Zn3FeTe4 (P-3m1)

Zn3FeTe4 was modelled from Mn3FeTe4 (P-3m1; itself made from MnTe by substitution) by replacing Mn by Zn.

The geometry is from PBEsol (GPAW, 550 eV cutoff) under symmetry constraints. Values from the machine-learned potential SevenNet-l3i5 follow a separate relaxation.

Computing times, on virtual CPUs of a shared server
Method | k-points | One run
PBEsol (GPAW) | 10×10×4 | 2.6 min on 4 CPUs
SevenNet-l3i5 | n/a | under 1 s on 1 CPU
One run is the wall time to compute the 8-atom cell from scratch, at fixed geometry with those k-points, plus any analysis of its bands, orbitals and charges, which differs between methods.

The density of states is a broadened average over interpolated bands, and can be 20% or more from the value at the Fermi level itself. The properties listed below are for a state with no moment on Fe.

The crystal is trigonal (P-3m1). Its primitive cell in extended XYZ format, in Å:
8
Lattice="4.0977 0 0 -2.0488 3.5487 0 0 0 11.6546" pbc="T T T"
Zn 0 0 8.966
Zn 0 0 2.688
Zn 0 0 5.827
Fe 0 0 0
Te 0 2.366 10.574
Te 2.049 1.183 1.081
Te 0 2.366 4.157
Te 2.049 1.183 7.498

Property | Method and value
Formation energy (eV/atom) | PBEsol gives −0.094, SevenNet-l3i5 gives −0.116
Volume per atom (Å³) | PBEsol gives 21.18, SevenNet-l3i5 gives 22.38
Density of states at E_F (states/eV per atom) | PBEsol gives 0.48

It has no band gap in PBEsol.

At 0 K, SevenNet-l3i5 finds almost no stiffness against one strain.